Relaxed structures: InSb3SeTe5

In InSb3SeTe5, one In atom in 4 was replaced by Ga or Hg. All runs used one cell of 40 atoms, in which the atoms and the lattice relaxed.

Ga substituting for In in InSb3SeTe5 (R3m), 1 in 4, relaxed in r2SCAN+D3(BJ):
{"group": "R3m", "cell": {"a": 8.416, "c": 60.535}, "sites": [["Ga", "3a", 0, 0, 0.2937], ["In", "9b", 0.0045, 0.5023, 0.2987], ["Sb", "3a", 0, 0, 0.2014], ["Sb", "3a", 0, 0, 0.694], ["Sb", "3a", 0, 0, 0.8019], ["Sb", "9b", 0.0003, 0.5001, 0.2018], ["Sb", "9b", 0.0008, 0.5004, 0.8021], ["Sb", "9b", 0.0011, 0.5006, 0.6966], ["Se", "3a", 0, 0, 0.6104], ["Se", "9b", 0.1736, 0.3472, 0.9444], ["Te", "3a", 0, 0, 0.1067], ["Te", "3a", 0, 0, 0.3911], ["Te", "3a", 0, 0, 0.5018], ["Te", "3a", 0, 0, 0.8972], ["Te", "3a", 0, 0, 0.9956], ["Te", "9b", 0.0003, 0.5001, 0.1067], ["Te", "9b", 0.0003, 0.5001, 0.5014], ["Te", "9b", 0.0029, 0.5014, 0.3909], ["Te", "9b", 0.005, 0.5025, 0.9963], ["Te", "9b", 0.1667, 0.3334, 0.2298]]}

Ga substituting for In in InSb3SeTe5 (R3m), 1 in 4, relaxed in rVV10:
{"group": "R3m", "cell": {"a": 8.644, "c": 59.966}, "sites": [["Ga", "3a", 0, 0, 0.7092], ["In", "9b", 0.1693, 0.3386, 0.0355], ["Sb", "3a", 0, 0, 0.1987], ["Sb", "3a", 0, 0, 0.3057], ["Sb", "3a", 0, 0, 0.7973], ["Sb", "9b", 0.1668, 0.3336, 0.1302], ["Sb", "9b", 0.1673, 0.3346, 0.5321], ["Sb", "9b", 0.1674, 0.3347, 0.6357], ["Se", "3a", 0, 0, 0.3916], ["Se", "9b", 0.01, 0.505, 0.3912], ["Te", "3a", 0, 0, 0.0044], ["Te", "3a", 0, 0, 0.1007], ["Te", "3a", 0, 0, 0.498], ["Te", "3a", 0, 0, 0.6072], ["Te", "3a", 0, 0, 0.8949], ["Te", "9b", 0.0001, 0.5, 0.8947], ["Te", "9b", 0.0006, 0.5003, 0.1017], ["Te", "9b", 0.1667, 0.3335, 0.8317], ["Te", "9b", 0.1683, 0.3365, 0.9409], ["Te", "9b", 0.169, 0.338, 0.337]]}

Hg substituting for In in InSb3SeTe5 (R3m), 1 in 4, relaxed in r2SCAN+D3(BJ):
{"group": "R3m", "cell": {"a": 8.424, "c": 60.846}, "sites": [["Hg", "3a", 0, 0, 0.7158], ["In", "9b", 0.169, 0.338, 0.0342], ["Sb", "3a", 0, 0, 0.1978], ["Sb", "3a", 0, 0, 0.3073], ["Sb", "3a", 0, 0, 0.7983], ["Sb", "9b", 0.0005, 0.5002, 0.7986], ["Sb", "9b", 0.1669, 0.3338, 0.5313], ["Sb", "9b", 0.1684, 0.3368, 0.6355], ["Se", "3a", 0, 0, 0.389], ["Se", "9b", 0.1779, 0.3559, 0.7227], ["Te", "3a", 0, 0, 0.0017], ["Te", "3a", 0, 0, 0.104], ["Te", "3a", 0, 0, 0.4988], ["Te", "3a", 0, 0, 0.6077], ["Te", "3a", 0, 0, 0.8932], ["Te", "9b", 0.0004, 0.5002, 0.1036], ["Te", "9b", 0.0004, 0.5002, 0.4985], ["Te", "9b", 0.0006, 0.5003, 0.8931], ["Te", "9b", 0.1672, 0.3345, 0.3362], ["Te", "9b", 0.1682, 0.3364, 0.9418]]}

Hg substituting for In in InSb3SeTe5 (R3m), 1 in 4, relaxed in rVV10:
{"group": "R3m", "cell": {"a": 8.646, "c": 60.284}, "sites": [["Hg", "3a", 0, 0, 0.2126], ["In", "9b", 0.1683, 0.3367, 0.5356], ["Sb", "3a", 0, 0, 0.297], ["Sb", "3a", 0, 0, 0.6986], ["Sb", "3a", 0, 0, 0.8067], ["Sb", "9b", 0.1667, 0.3335, 0.6306], ["Sb", "9b", 0.1671, 0.3342, 0.0321], ["Sb", "9b", 0.1681, 0.3363, 0.1352], ["Se", "3a", 0, 0, 0.8911], ["Se", "9b", 0.1756, 0.3512, 0.2246], ["Te", "3a", 0, 0, 0.1066], ["Te", "3a", 0, 0, 0.3948], ["Te", "3a", 0, 0, 0.5021], ["Te", "3a", 0, 0, 0.6021], ["Te", "3a", 0, 0, 0.9986], ["Te", "9b", 0.0005, 0.5003, 0.9983], ["Te", "9b", 0.0006, 0.5003, 0.3945], ["Te", "9b", 0.0007, 0.5003, 0.6017], ["Te", "9b", 0.1673, 0.3345, 0.8367], ["Te", "9b", 0.1683, 0.3366, 0.4407]]}
